Relaxed structures: CdSnTe2

Shear strain was applied to CdSnTe2 between [010] and [001]. The strain is the decrease of the right angle between them, in hundredths of a radian. Only the atoms relaxed in the strained cells.

CdSnTe2 (Cmmm), relaxed in PBE (GPAW):
{"group": "Cmmm", "cell": {"a": 6.246, "b": 18.69, "c": 6.246}, "sites": [["Cd", "2a", 0, 0, 0], ["Cd", "4j", 0, 0.164, 0.5], ["Sn", "2c", 0, 0.5, 0.5], ["Sn", "4i", 0, 0.3319, 0], ["Te", "2b", 0, 0.5, 0], ["Te", "2d", 0, 0, 0.5], ["Te", "4i", 0, 0.1625, 0], ["Te", "4j", 0, 0.3294, 0.5]]}

CdSnTe2 (Cmmm), +1.5% shear strain between [010] and [001], relaxed in PBE (GPAW):
{"group": "C2/m", "cell": {"a": 18.691, "b": 6.246, "c": 6.246, "beta": 90.86}, "sites": [["Cd", "2a", 0, 0, 0], ["Cd", "4i", 0.164, 0, 0.5008], ["Sn", "2d", 0, 0.5, 0.5], ["Sn", "4i", 0.1681, 0.5, 0.9999], ["Te", "2b", 0, 0.5, 0], ["Te", "2c", 0, 0, 0.5], ["Te", "4i", 0.1625, 0, 0.0008], ["Te", "4i", 0.1706, 0.5, 0.5001]]}

CdSnTe2 (Cmmm), +3% shear strain between [010] and [001], relaxed in PBE (GPAW):
{"group": "C2/m", "cell": {"a": 18.692, "b": 6.246, "c": 6.246, "beta": 91.72}, "sites": [["Cd", "2a", 0, 0, 0], ["Cd", "4i", 0.164, 0, 0.502], ["Sn", "2d", 0, 0.5, 0.5], ["Sn", "4i", 0.1681, 0.5, 0.0003], ["Te", "2b", 0, 0.5, 0], ["Te", "2c", 0, 0, 0.5], ["Te", "4i", 0.1626, 0, 0.0017], ["Te", "4i", 0.1706, 0.5, 0.5002]]}

CdSnTe2 (Cmmm), +4.5% shear strain between [010] and [001], relaxed in PBE (GPAW):
{"group": "C2/m", "cell": {"a": 18.695, "b": 6.246, "c": 6.247, "beta": 92.58}, "sites": [["Cd", "2a", 0, 0, 0], ["Cd", "4i", 0.164, 0, 0.503], ["Sn", "2d", 0, 0.5, 0.5], ["Sn", "4i", 0.1681, 0.5, 0.0004], ["Te", "2b", 0, 0.5, 0], ["Te", "2c", 0, 0, 0.5], ["Te", "4i", 0.1626, 0, 0.0025], ["Te", "4i", 0.1706, 0.5, 0.5004]]}
